Relaxed structures: Ir4CuAl5

Films of Ir4CuAl5 with (110) faces were cut to different thicknesses. Each has the bulk's composition, and bare surfaces. The in-plane lattice was held at the bulk's, and all atoms relaxed.

Ir4CuAl5 (P4/mmm), relaxed in PBEsol:
{"group": "P4/mmm", "cell": {"a": 2.974, "c": 14.987}, "sites": [["Al", "1d", 0.5, 0.5, 0.5], ["Al", "2h", 0.5, 0.5, 0.097], ["Al", "2h", 0.5, 0.5, 0.2983], ["Cu", "1a", 0, 0, 0], ["Ir", "2g", 0, 0, 0.1973], ["Ir", "2g", 0, 0, 0.3996]]}

The (110) surface of Ir4CuAl5 (P4/mmm), 4.2 Å film, relaxed in r2SCAN:
20
Lattice="15.0006 0 0 0 4.2122 0 0 0 15.0961" pbc="T T F"
Al 1.595 0 6.454
Al 4.507 0 6.466
Al 7.5 0 6.475
Al 10.493 0 6.466
Al 13.406 0 6.454
Cu 0 2.106 6.541
Ir 2.949 2.106 6.513
Ir 5.987 2.106 6.531
Ir 9.013 2.106 6.531
Ir 12.052 2.106 6.513
Cu 0 0 8.555
Ir 2.949 0 8.583
Ir 5.987 0 8.565
Ir 9.013 0 8.565
Ir 12.052 0 8.583
Al 1.595 2.106 8.642
Al 4.507 2.106 8.63
Al 7.5 2.106 8.621
Al 10.493 2.106 8.63
Al 13.406 2.106 8.642

The (110) surface of Ir4CuAl5 (P4/mmm), 4.2 Å film, relaxed in PBEsol:
20
Lattice="14.9881 0 0 0 4.2059 0 0 0 15.0961" pbc="T T F"
Al 1.585 0 6.438
Al 4.5 0 6.445
Al 10.488 0 6.445
Al 13.404 0 6.438
Al 7.494 0 6.455
Ir 2.946 2.103 6.525
Ir 5.982 2.103 6.545
Ir 9.006 2.103 6.545
Ir 12.042 2.103 6.525
Cu 0 2.103 6.552
Cu 0 0 8.545
Ir 2.946 0 8.571
Ir 5.982 0 8.552
Ir 9.006 0 8.552
Ir 12.042 0 8.571
Al 7.494 2.103 8.641
Al 1.585 2.103 8.658
Al 4.5 2.103 8.651
Al 10.488 2.103 8.651
Al 13.404 2.103 8.658

The (110) surface of Ir4CuAl5 (P4/mmm), 6.3 Å film, relaxed in r2SCAN:
30
Lattice="15.0006 0 0 0 4.2122 0 0 0 17.1923" pbc="T T F"
Al 1.573 0 6.411
Al 4.516 0 6.383
Al 7.5 0 6.391
Al 10.485 0 6.383
Al 13.428 0 6.411
Cu 0 2.106 6.517
Ir 2.973 2.106 6.564
Ir 6.004 2.106 6.575
Ir 8.997 2.106 6.575
Ir 12.027 2.106 6.564
Cu 0 0 8.596
Ir 2.974 0 8.596
Ir 5.996 0 8.596
Ir 9.005 0 8.596
Ir 12.026 0 8.596
Al 1.515 2.106 8.596
Al 4.496 2.106 8.596
Al 7.5 2.106 8.596
Al 10.505 2.106 8.596
Al 13.485 2.106 8.596
Ir 2.973 2.106 10.628
Ir 6.004 2.106 10.618
Ir 8.997 2.106 10.618
Ir 12.027 2.106 10.628
Cu 0 2.106 10.675
Al 1.573 0 10.781
Al 4.516 0 10.81
Al 7.5 0 10.802
Al 10.485 0 10.81
Al 13.428 0 10.781

The (110) surface of Ir4CuAl5 (P4/mmm), 6.3 Å film, relaxed in PBEsol:
30
Lattice="14.9881 0 0 0 4.2059 0 0 0 17.1923" pbc="T T F"
Al 1.568 0 6.401
Al 4.51 0 6.375
Al 7.494 0 6.385
Al 10.478 0 6.375
Al 13.42 0 6.401
Cu 0 2.103 6.51
Ir 2.971 2.103 6.57
Ir 5.997 2.103 6.58
Ir 8.991 2.103 6.58
Ir 12.017 2.103 6.57
Cu 0 0 8.596
Ir 2.961 0 8.596
Ir 5.987 0 8.596
Ir 9.001 0 8.596
Ir 12.027 0 8.596
Al 1.503 2.103 8.596
Al 4.488 2.103 8.596
Al 7.494 2.103 8.596
Al 10.5 2.103 8.596
Al 13.485 2.103 8.596
Ir 2.971 2.103 10.622
Ir 5.997 2.103 10.612
Ir 8.991 2.103 10.612
Ir 12.017 2.103 10.622
Cu 0 2.103 10.682
Al 1.568 0 10.791
Al 4.51 0 10.818
Al 7.494 0 10.808
Al 10.478 0 10.818
Al 13.42 0 10.791

The (110) surface of Ir4CuAl5 (P4/mmm), 8.4 Å film, relaxed in r2SCAN:
40
Lattice="15.0006 0 0 0 4.2122 0 0 0 19.2884" pbc="T T F"
Al 7.5 0 6.35
Al 1.568 0 6.437
Al 4.537 0 6.36
Al 10.463 0 6.36
Al 13.433 0 6.437
Cu 0 2.106 6.528
Ir 2.99 2.106 6.57
Ir 6.011 2.106 6.557
Ir 8.99 2.106 6.557
Ir 12.011 2.106 6.57
Cu 0 0 8.597
Ir 3.001 0 8.638
Ir 6.011 0 8.624
Ir 8.99 0 8.624
Ir 11.999 0 8.638
Al 1.507 2.106 8.575
Al 4.522 2.106 8.565
Al 7.5 2.106 8.566
Al 10.478 2.106 8.565
Al 13.494 2.106 8.575
Al 1.507 0 10.713
Al 4.522 0 10.724
Al 7.5 0 10.723
Al 10.478 0 10.724
Al 13.494 0 10.713
Cu 0 2.106 10.691
Ir 3.001 2.106 10.651
Ir 6.011 2.106 10.664
Ir 8.99 2.106 10.664
Ir 11.999 2.106 10.651
Ir 2.99 0 12.718
Ir 6.011 0 12.732
Ir 8.99 0 12.732
Ir 12.011 0 12.718
Cu 0 0 12.76
Al 1.568 2.106 12.852
Al 4.537 2.106 12.929
Al 7.5 2.106 12.938
Al 10.463 2.106 12.929
Al 13.433 2.106 12.852

The (110) surface of Ir4CuAl5 (P4/mmm), 8.4 Å film, relaxed in PBEsol:
40
Lattice="14.9881 0 0 0 4.2059 0 0 0 19.2884" pbc="T T F"
Al 7.494 0 6.341
Al 1.571 0 6.421
Al 4.532 0 6.351
Al 10.456 0 6.351
Al 13.417 0 6.421
Cu 0 2.103 6.532
Ir 2.992 2.103 6.579
Ir 6.008 2.103 6.567
Ir 8.98 2.103 6.567
Ir 11.996 2.103 6.579
Cu 0 0 8.575
Ir 2.991 0 8.639
Ir 6.003 0 8.622
Ir 8.985 0 8.622
Ir 11.997 0 8.639
Al 1.497 2.103 8.577
Al 4.515 2.103 8.573
Al 7.494 2.103 8.575
Al 10.473 2.103 8.573
Al 13.491 2.103 8.577
Ir 2.991 2.103 10.65
Ir 11.997 2.103 10.65
Al 1.497 0 10.711
Al 4.515 0 10.716
Al 7.494 0 10.714
Al 10.473 0 10.716
Al 13.491 0 10.711
Cu 0 2.103 10.713
Ir 6.003 2.103 10.666
Ir 8.985 2.103 10.666
Ir 2.992 0 12.71
Ir 6.008 0 12.722
Ir 8.98 0 12.722
Ir 11.996 0 12.71
Cu 0 0 12.756
Al 1.571 2.103 12.867
Al 4.532 2.103 12.938
Al 7.494 2.103 12.947
Al 10.456 2.103 12.938
Al 13.417 2.103 12.867
